Crystal record: FePtNi (Amm2)

The starting structure is a calculated one from the Alexandria database (agm002064891).

PBEsol: plane-wave DFT (VASP), gave the structure
SevenNet-l3i5: machine-learned potential, relaxed for itself
r2SCAN: meta-GGA DFT (VASP), at the PBEsol geometry
TM: meta-GGA DFT (VASP), at the PBEsol geometry

Computing times, on virtual CPUs of a shared Intel Xeon server
Method | k-points | One run
PBEsol (VASP) | 10×11×11 | not given
r2SCAN (VASP) | 10×11×11 | not given
TM (VASP) | 10×11×11 | not given
SevenNet-l3i5 | n/a | under 1 s on 1 CPU
PBEsol+DMFT (w2dynamics) | 10×10×10 | 15 min on 16 CPUs
One run is the wall time to compute the 6-atom cell from scratch, at fixed geometry with those k-points, plus any analysis of its bands, orbitals and charges, which differs between methods. DMFT's k-points and times are for primitive cells, which can have fewer atoms, and one run covers its bands and all the iterations of its loop.

A machine-learned potential finds that this structure, once disturbed, distorts and gains at least 5 meV per atom. TM is Tao and Mo's meta-GGA, which comes from an expansion of the density matrix. The density of states is a broadened average over interpolated bands, and can be 20% or more from the value at the Fermi level itself. Bulk FePtNi was computed with parallel spins. At its relaxed geometry under PBEsol, one antiparallel start ends about 40 meV per magnetic atom higher, and no other order was tried.

Formation energy (eV/atom): PBEsol gives −0.151, SevenNet-l3i5 gives −0.160
Spin moment per atom (μB): PBEsol gives 1.28, r2SCAN gives 1.39, TM gives 1.31
Volume per atom (Å³): PBEsol gives 12.41, SevenNet-l3i5 gives 12.77
Bulk modulus (GPa): SevenNet-l3i5 gives 138
Density of states at E_F (states/eV per atom): PBEsol gives 0.79, r2SCAN gives 0.66, TM gives 0.69

It has no band gap in PBEsol, and the states at the Fermi level are mainly Fe d and Ni d. The force field EAM has no result, as it relaxes the parent to another structure. Dynamical mean-field theory (PBEsol+DMFT in w2dynamics; U = 6.6 eV and J = 0.82 eV on Fe d; U = 8.5 eV and J = 0.93 eV on Ni d) describes the paramagnet at 600 K. Such results depend on U and J. The paramagnet is a bad metal, in which d electrons of Fe scatter too strongly to form quasiparticles, so it has no mass enhancement. It has unscreened d moments of up to 2.5 μB.

At 0 K, SevenNet-l3i5 finds it unstable, with imaginary vibration in a supercell of 48 atoms (down to 51i cm⁻¹).

Orthorhombic, Amm2 (No. 38), with a = 3.718 Å, b = 3.634 Å, c = 11.022 Å
Fe 2a (0, 0, 0.0012), 2b (1/2, 0, 0.1705)
Ni 2a (0, 0, 0.3427), 2b (1/2, 0, 0.5062)
Pt 2a (0, 0, 0.6647), 2b (1/2, 0, 0.8422)